Relaxed structures: TaPt3

Films of TaPt3 with (100) faces were cut to different thicknesses. Each has the bulk's composition, and bare surfaces. The in-plane lattice was held at the bulk's, and all atoms relaxed.

The (100) surface of TaPt3 (Pmmn), 4.6 Å film, relaxed in r2SCAN (VASP):
8
Lattice="5.5722 0 0 0 4.8939 0 0 0 15.2784" pbc="T T F"
Pt 0 3.182 6.343
Pt 1.367 0.816 6.457
Pt 4.205 0.816 6.457
Ta 2.786 3.171 6.777
Ta 0 1.723 8.501
Pt 1.419 4.078 8.821
Pt 4.153 4.078 8.821
Pt 2.786 1.712 8.935

The (100) surface of TaPt3 (Pmmn), 4.6 Å film, relaxed in PBEsol (VASP):
8
Lattice="5.54 0 0 0 4.8689 0 0 0 15.2784" pbc="T T F"
Pt 0 3.183 6.393
Pt 1.358 0.823 6.479
Pt 4.182 0.823 6.479
Ta 2.77 3.169 6.745
Ta 0 1.7 8.533
Pt 1.412 4.046 8.799
Pt 4.128 4.046 8.799
Pt 2.77 1.686 8.885

The (100) surface of TaPt3 (Pmmn), 6.8 Å film, relaxed in r2SCAN (VASP):
12
Lattice="5.5722 0 0 0 4.8939 0 0 0 17.5568" pbc="T T F"
Pt 0 3.217 6.45
Pt 1.351 0.84 6.516
Pt 4.221 0.84 6.516
Ta 2.786 3.241 6.644
Ta 0 1.654 8.778
Pt 2.786 1.653 8.778
Pt 1.388 4.04 8.778
Pt 4.184 4.04 8.778
Ta 2.786 3.241 10.913
Pt 1.351 0.84 11.041
Pt 4.221 0.84 11.041
Pt 0 3.217 11.107

The (100) surface of TaPt3 (Pmmn), 6.8 Å film, relaxed in PBEsol (VASP):
12
Lattice="5.54 0 0 0 4.8689 0 0 0 17.5568" pbc="T T F"
Pt 1.344 0.835 6.537
Pt 4.196 0.835 6.537
Pt 0 3.204 6.473
Ta 2.77 3.226 6.645
Ta 0 1.641 8.778
Pt 2.77 1.64 8.778
Pt 1.381 4.021 8.778
Pt 4.159 4.021 8.778
Ta 2.77 3.226 10.912
Pt 1.344 0.835 11.02
Pt 4.196 0.835 11.02
Pt 0 3.204 11.084

The (100) surface of TaPt3 (Pmmn), 9.1 Å film, relaxed in r2SCAN (VASP):
16
Lattice="5.5722 0 0 0 4.8939 0 0 0 19.8352" pbc="T T F"
Pt 0 3.202 6.432
Pt 1.359 0.827 6.478
Pt 4.213 0.827 6.478
Ta 2.786 3.184 6.67
Ta 0 1.661 8.673
Pt 2.786 1.706 8.835
Pt 1.394 4.088 8.779
Pt 4.178 4.088 8.779
Pt 0 3.188 11
Pt 1.392 0.805 11.056
Pt 4.181 0.805 11.056
Ta 2.786 3.232 11.162
Ta 0 1.71 13.166
Pt 2.786 1.692 13.403
Pt 1.427 4.067 13.357
Pt 4.146 4.067 13.357

The (100) surface of TaPt3 (Pmmn), 9.1 Å film, relaxed in PBEsol (VASP):
16
Lattice="5.54 0 0 0 4.8689 0 0 0 19.8352" pbc="T T F"
Pt 1.35 0.819 6.515
Pt 4.19 0.819 6.515
Pt 0 3.19 6.468
Ta 2.77 3.175 6.668
Ta 0 1.648 8.702
Pt 2.77 1.677 8.825
Pt 1.387 4.057 8.791
Pt 4.153 4.057 8.791
Pt 1.383 0.812 11.045
Pt 4.157 0.812 11.045
Pt 0 3.192 11.01
Ta 2.77 3.221 11.133
Ta 0 1.694 13.167
Pt 1.42 4.05 13.32
Pt 4.12 4.05 13.32
Pt 2.77 1.679 13.367
